MgY3Ir3Zn2 (Amm2)

The starting structure is a calculated one from the Open Quantum Materials Database.

We optimised the atoms and lattice with plane-wave r2SCAN in our DFT code, keeping the symmetry. For comparison we relaxed it with PBEsol (our DFT code) and the machine-learned potential PET-MAD-S 1.6.

Computing times, on virtual CPUs of a shared Intel Xeon server
Method | k-points | One run
r2SCAN (our DFT code) | 8×5×5 | 2.1 min on 2 CPUs
r2SCAN (VASP) | 8×5×5 | not given
PBEsol (our DFT code) | 8×5×5 | 2.1 min on 2 CPUs
r2SCAN+SOC (our DFT code) | 8×5×5 | 6.8 min on 2 CPUs
HSE06 (our DFT code) | 8×5×5 | 3.5 min on 6 CPUs
HSE12s (our DFT code) | 8×5×5 | 3.3 min on 6 CPUs
PET-MAD-S 1.6 | n/a | under 1 s on 1 CPU
One run is the wall time to compute the 9-atom cell from scratch, at fixed geometry with those k-points, plus any analysis of its bands, orbitals and charges, which differs between methods.

The density of states is a broadened average over interpolated bands, and can be 20% or more from the value at the Fermi level itself.

The crystal is orthorhombic (Amm2). Its primitive cell in fractional coordinates:
a, b, c = 3.984, 7.104, 7.104 Å; α, β, γ = 119.86°, 90°, 90°
Mg 0.5 0.3614 0.3614
Zn 0.5 0.842 0.5955
Zn 0.5 0.5955 0.842
Y 0 0.0003 0.0003
Y 0 0.6054 0.1871
Y 0 0.1871 0.6054
Ir 0 0.6089 0.6089
Ir 0.5 0.2677 0.9343
Ir 0.5 0.9343 0.2677

Formation energy (eV/atom): r2SCAN gives −0.733, PBEsol gives −0.631, PET-MAD-S 1.6 gives −0.752
Volume per atom (Å³): r2SCAN gives 19.37, PBEsol gives 18.93, PET-MAD-S 1.6 gives 19.38
Bulk modulus (GPa): PBEsol gives 116, PET-MAD-S 1.6 gives 104
Density of states at E_F (states/eV per atom): r2SCAN gives 0.47, PBEsol gives 0.50
Shear modulus (GPa): PBEsol gives 40, PET-MAD-S 1.6 gives 39
Debye temperature from elasticity (K): PBEsol gives 254, PET-MAD-S 1.6 gives 252
Highest phonon at Γ (cm⁻¹): PBEsol gives 290, PET-MAD-S 1.6 gives 290

It has no band gap in r2SCAN. It has none in HSE06 or HSE12s either.

At 0 K, PBEsol finds no imaginary vibration at the zone centre.